Crystal record: Ba3MgO4 (P63/mmc)

This crystal was modelled from BaO (P63/mmc) by replacing 25% of the Ba by Mg in an ordered pattern.

r2SCAN: meta-GGA DFT (VASP), gave the structure
HSE06: hybrid DFT (Quantum ESPRESSO), at the r2SCAN geometry
PBEsol: plane-wave DFT (VASP), relaxed for itself

Computing times, on virtual CPUs of a shared Intel Xeon server
Method | k-points | One run
r2SCAN (VASP) | 4×4×4 | not given
PBEsol (VASP) | 4×4×4 | not given
HSE06 (Quantum ESPRESSO) | 2×2×2 | 7.2 min on 16 CPUs
B1WC (VASP) | 3×3×3 | not given
One run is the wall time to compute the 16-atom cell from scratch, at fixed geometry with those k-points, plus any analysis of its bands, orbitals and charges, which differs between methods. Semilocal runs correct the energies, forces and stresses of B1WC (VASP) for a coarse k-mesh, and a single run's time leaves them out.

A machine-learned potential finds that this structure, once disturbed, distorts and gains at least 295 meV per atom.

Property | r2SCAN | HSE06 | PBEsol
Band gap (eV) | 1.08 | 1.71 | 0.52
Formation energy (eV/atom) | −2.431 | n/a | −2.315
Volume per atom (Å³) | 18.62 | n/a | 18.12
Harmonic-mean electron mass (m_e) | 0.295 | n/a | 0.249

In r2SCAN the gap is direct in this ordered cell; the valence edge is mainly O p; the conduction edge is mainly Mg s and O s. AK13 in the program VASP disagrees on the harmonic-mean electron mass, giving 0.429 m_e.

At 0 K, PBEsol finds it unstable against strain.

The crystal is hexagonal (P63/mmc). Its primitive cell in extended XYZ format, in Å:
16
Lattice="0 0 6.3968 7.3341 0 0 3.667 6.3515 0" pbc="T T T"
O 0 0 0
O 1.834 3.176 0
O 3.667 0 0
O 5.501 3.176 0
O 0 0 3.198
O 1.834 3.176 3.198
O 3.667 0 3.198
O 5.501 3.176 3.198
Ba 7.337 2.116 1.599
Ba 3.664 2.116 1.599
Ba 5.501 5.296 1.599
Ba 3.664 4.236 4.798
Ba 5.501 1.055 4.798
Ba 7.337 4.236 4.798
Mg 9.168 5.293 1.599
Mg 1.834 1.059 4.798